Crystal record: BiVSe4 (Cmcm)

BiVSe4 was modelled from BiPO4 (P21/m) by replacing O by Se, then replacing P by V.

The geometry is from r2SCAN (our DFT code, 500 eV cutoff) under symmetry constraints. Values from PBEsol (our DFT code) and the machine-learned potential PET-OMat-S follow a separate relaxation.

Computing times, on virtual CPUs of a shared Intel Xeon (Granite Rapids) server
Method | k-points | One run
r2SCAN (our DFT code) | 5×3×5 | 1.9 min on 2 CPUs
r2SCAN (VASP) | 5×3×5 | not given
PBEsol (our DFT code) | 5×3×5 | 2.1 min on 1 CPU
SCAN (VASP) | 5×3×5 | not given
PET-OMat-S | n/a | under 1 s on 1 CPU
One run is the wall time to compute the 12-atom cell from scratch, at fixed geometry with those k-points, plus any analysis of its bands, orbitals and charges, which differs between methods.

A machine-learned potential finds that this structure, once disturbed, distorts and gains at least 21 meV per atom. Spin-orbit coupling is left out of the properties listed below, though the crystal holds Bi.

Orthorhombic, Cmcm (No. 63), with a = 9.256 Å, b = 8.149 Å, c = 9.964 Å
Se 8f (0, 0.228, 0.060), 8g (0.313, 0.065, 1/4)
V 4c (0, 0.392, 1/4)
Bi 4c (0, 0.009, 3/4)

V has 4 Se at 2.24 to 2.32 Å; Bi has 4 Se at 2.71 to 2.96 Å.

Property | Method and value
Band gap (eV) | r2SCAN gives 0.30, PBEsol gives 0.00
Formation energy (eV/atom) | r2SCAN gives −0.429, PBEsol gives −0.287, PET-OMat-S gives −0.349
Volume per atom (Å³) | r2SCAN gives 31.31, PBEsol gives 28.42, PET-OMat-S gives 32.12
Harmonic-mean electron mass (m_e) | r2SCAN gives 0.631
Harmonic-mean hole mass (m_e) | r2SCAN gives 1.02
Highest TO phonon at Γ (cm⁻¹) | PBEsol gives 374, PET-OMat-S gives 375

In r2SCAN the gap is indirect; the valence edge is mainly Se p; the conduction edge is mainly V d.

At 0 K, PBEsol finds a vibration that is very soft or unstable.